Cubic ScCoPtGa from first principles

The starting structure is a calculated one from the Open Quantum Materials Database.

Method
The geometry is from PBEsol (VASP, 450 eV cutoff) under symmetry constraints. Single-point runs followed with r2SCAN (VASP) and mTASK (VASP). Values from the machine-learned potential PET-OMat-S follow a separate relaxation.

Computing times, on virtual CPUs of a shared Intel Xeon server
Method | k-points | One run
PBEsol (VASP) | 10×10×10 | not given
r2SCAN (VASP) | 10×10×10 | not given
mTASK (VASP) | 10×10×10 | not given
PET-OMat-S | n/a | under 1 s on 1 CPU
PBEsol+DMFT (w2dynamics) | 10×10×10 | 4.3 min on 8 CPUs
One run is the wall time to compute the 4-atom cell from scratch, at fixed geometry with those k-points, plus any analysis of its bands, orbitals and charges, which differs between methods. DMFT's k-points and times are for primitive cells, which can have fewer atoms, and one run covers its bands and all the iterations of its loop.

The Fermi velocity is from interpolated bands, which at times puts it 10 to 20% too low. mTASK is a more strongly nonlocal form of the meta-GGA TASK, made for the gaps of low-dimensional materials. The density of states is a broadened average over interpolated bands, and can be 20% or more from the value at the Fermi level itself. Bulk ScCoPtGa was computed with parallel spins. At its relaxed geometry under PBEsol, the lower of two antiparallel starts ends within 15 meV per magnetic atom, so the true order is left open.

Structure
The crystal is cubic (F-43m). Its primitive cell in POSCAR format:
ScCoPtGa
1.0
0 3.0683 3.0683
3.0683 0 3.0683
3.0683 3.0683 0
Sc Co Ga Pt
1 1 1 1
Direct
0 0 0
0.75 0.75 0.75
0.5 0.5 0.5
0.25 0.25 0.25

Properties
Formation energy (eV/atom): PBEsol gives −0.715, PET-OMat-S gives −0.700
Spin moment per atom (μB): PBEsol gives 0.25, r2SCAN gives 0.27, mTASK gives 0.28
Volume per atom (Å³): PBEsol gives 14.44, PET-OMat-S gives 15.09
Bulk modulus (GPa): PET-OMat-S gives 150
Density of states at E_F (states/eV per atom): PBEsol gives 0.33, r2SCAN gives 0.26, mTASK gives 0.27
Highest phonon at Γ (cm⁻¹): PET-OMat-S gives 261
Mean Fermi velocity (10⁵ m/s): PBEsol gives 5.0, r2SCAN gives 6.4, mTASK gives 6.5

It has no band gap in PBEsol. Dynamical mean-field theory (PBEsol+DMFT in w2dynamics; U = 7.3 eV and J = 0.88 eV on Co d) describes the paramagnet at 600 K. Such results depend on U and J. The paramagnet is a metal whose quasiparticles are damped, so its mass enhancement is rough. It has a mass enhancement of 2.7 and unscreened d moments of up to 0.8 μB.

Stability
At 0 K, PBEsol in the program GPAW finds no imaginary vibration at the zone centre.